Relaxed structures: MoN

Shear strain was applied to MoN between [1-100] and [0001]. The strain is the decrease of the right angle between them, in hundredths of a radian. Only the atoms relaxed in the strained cells.

MoN (P63/mmc), relaxed in vdW-DF2 (SIESTA):
{"group": "P6_3/mmc", "cell": {"a": 2.934, "c": 11.679}, "sites": [["Mo", "2a", 0, 0, 0], ["Mo", "2b", 0, 0, 0.25], ["N", "4f", "1/3", "2/3", 0.1297]]}

MoN (P63/mmc), +1.8% shear strain between [1-100] and [0001], relaxed in PBE (VASP):
{"group": "C2/m", "cell": {"a": 4.953, "b": 2.86, "c": 11.415, "beta": 91.03}, "sites": [["Mo", "2a", 0, 0, 0], ["Mo", "2c", 0, 0, 0.5], ["Mo", "4i", 0, 0, 0.75], ["N", "4i", 0.1664, 0.5, 0.3706], ["N", "4i", 0.1666, 0.5, 0.1294]]}

MoN (P63/mmc), +1.8% shear strain between [1-100] and [0001], relaxed in vdW-DF2 (SIESTA):
{"group": "C2/m", "cell": {"a": 5.083, "b": 2.934, "c": 11.679, "beta": 91.03}, "sites": [["Mo", "2a", 0, 0, 0], ["Mo", "2c", 0, 0, 0.5], ["Mo", "4i", 0, 0, 0.25], ["N", "4i", 0.1665, 0.5, 0.1297], ["N", "4i", 0.1665, 0.5, 0.3703]]}

MoN (P63/mmc), +3.6% shear strain between [1-100] and [0001], relaxed in PBE (VASP):
{"group": "C2/m", "cell": {"a": 4.954, "b": 2.86, "c": 11.416, "beta": 92.06}, "sites": [["Mo", "2a", 0, 0, 0], ["Mo", "2c", 0, 0, 0.5], ["Mo", "4i", 0.0002, 0, 0.75], ["N", "4i", 0.1658, 0.5, 0.3707], ["N", "4i", 0.1663, 0.5, 0.1294]]}

MoN (P63/mmc), +3.6% shear strain between [1-100] and [0001], relaxed in vdW-DF2 (SIESTA):
{"group": "C2/m", "cell": {"a": 5.083, "b": 2.934, "c": 11.681, "beta": 92.06}, "sites": [["Mo", "2a", 0, 0, 0], ["Mo", "2c", 0, 0, 0.5], ["Mo", "4i", 0.0002, 0, 0.75], ["N", "4i", 0.166, 0.5, 0.3703], ["N", "4i", 0.166, 0.5, 0.1297]]}

MoN (P63/mmc), +5.4% shear strain between [1-100] and [0001], relaxed in PBE (VASP):
{"group": "C2/m", "cell": {"a": 4.955, "b": 2.86, "c": 11.418, "beta": 93.09}, "sites": [["Mo", "2a", 0, 0, 0], ["Mo", "2c", 0, 0, 0.5], ["Mo", "4i", 0.0004, 0, 0.75], ["N", "4i", 0.1648, 0.5, 0.3708], ["N", "4i", 0.1656, 0.5, 0.1294]]}

MoN (P63/mmc), +5.4% shear strain between [1-100] and [0001], relaxed in vdW-DF2 (SIESTA):
{"group": "C2/m", "cell": {"a": 5.084, "b": 2.934, "c": 11.683, "beta": 93.09}, "sites": [["Mo", "2a", 0, 0, 0], ["Mo", "2c", 0, 0, 0.5], ["Mo", "4i", 0.0007, 0, 0.7499], ["N", "4i", 0.165, 0.5, 0.3705], ["N", "4i", 0.1651, 0.5, 0.1298]]}
